Mg2ZrPd (P4/mmm)

This crystal was modelled from Mg2ZrCu (Pmmm) by replacing Cu by Pd.

How was it computed?
PBEsol: plane-wave DFT (our DFT code), gave the structure
SevenNet-0: machine-learned potential, relaxed for itself

Computing times, on virtual CPUs of a shared AMD EPYC server
Method | k-points | One run
PBEsol (our DFT code) | 13×13×5 | 24 s on 1 CPU
r2SCAN (our DFT code) | 13×13×5 | 33 s on 1 CPU
mBEEF (VASP) | 13×13×5 | not given
HSE06 (our DFT code) | 11×11×4 | 49 s on 4 CPUs
HSE12 (our DFT code) | 11×11×4 | 54 s on 4 CPUs
SevenNet-0 | n/a | under 1 s on 1 CPU
One run is the wall time to compute the 4-atom cell from scratch, at fixed geometry with those k-points, plus any analysis of its bands, orbitals and charges, which differs between methods.

PBEsol: This metal's shear constants change too much with the k-mesh or smearing to give. The plasma energy is the unscreened one, from the bands' slopes on the Fermi surface, which was sampled on a fine grid of its own, and not on the k-mesh. It is not the plasmon's energy, which is shifted by transitions between bands. Among metals that have been measured, Drude fits to optical data mostly come within 10% of such values for simple and noble metals. They are up to about 40% lower for transition metals and their compounds, and lower still for strongly correlated ones. The mean over directions is a root mean square. The product ρλ of resistivity and mean free path follows from the Fermi surface alone, which was sampled on a fine grid of its own, and not on the k-mesh. It assumes one mean free path λ for all electrons, and gives neither ρ nor λ by itself. The smaller it is, the less resistivity a thin film's or wire's surfaces add. As a guide to real films it is rough: among metals that have been measured, fits to resistivity against thickness match it for some, and are larger for most, at times tenfold. The mean over directions is a harmonic one.

Where are the atoms?
data_Mg2ZrPd
_symmetry_space_group_name_H-M 'P4/mmm'
_symmetry_Int_Tables_number 123
_cell_length_a 3.056
_cell_length_b 3.056
_cell_length_c 7.953
_cell_angle_alpha 90
_cell_angle_beta 90
_cell_angle_gamma 90
loop_
_atom_site_label
_atom_site_fract_x
_atom_site_fract_y
_atom_site_fract_z
Mg1 0 0 0.2935
Pd1 0.5 0.5 0.5
Zr1 0.5 0.5 0

What is known of its stability?
At 0 K, PBEsol finds an imaginary vibration in a supercell of 128 atoms, which may only come from too few k-points.

What does the calculation predict?
Formation energy (eV/atom): PBEsol gives −0.284, SevenNet-0 gives −0.274
Volume per atom (Å³): PBEsol gives 18.57, SevenNet-0 gives 18.87
Drude plasma energy (mean over directions), in eV: PBEsol gives 4.55
Resistivity times mean free path, ρλ (mean over directions), in 10⁻¹⁶ Ω m²: PBEsol gives 10.6

It has no band gap in PBEsol. It has none in HSE06 or HSE12 either. The force field EAM has no result, as it relaxes the crystal to another structure.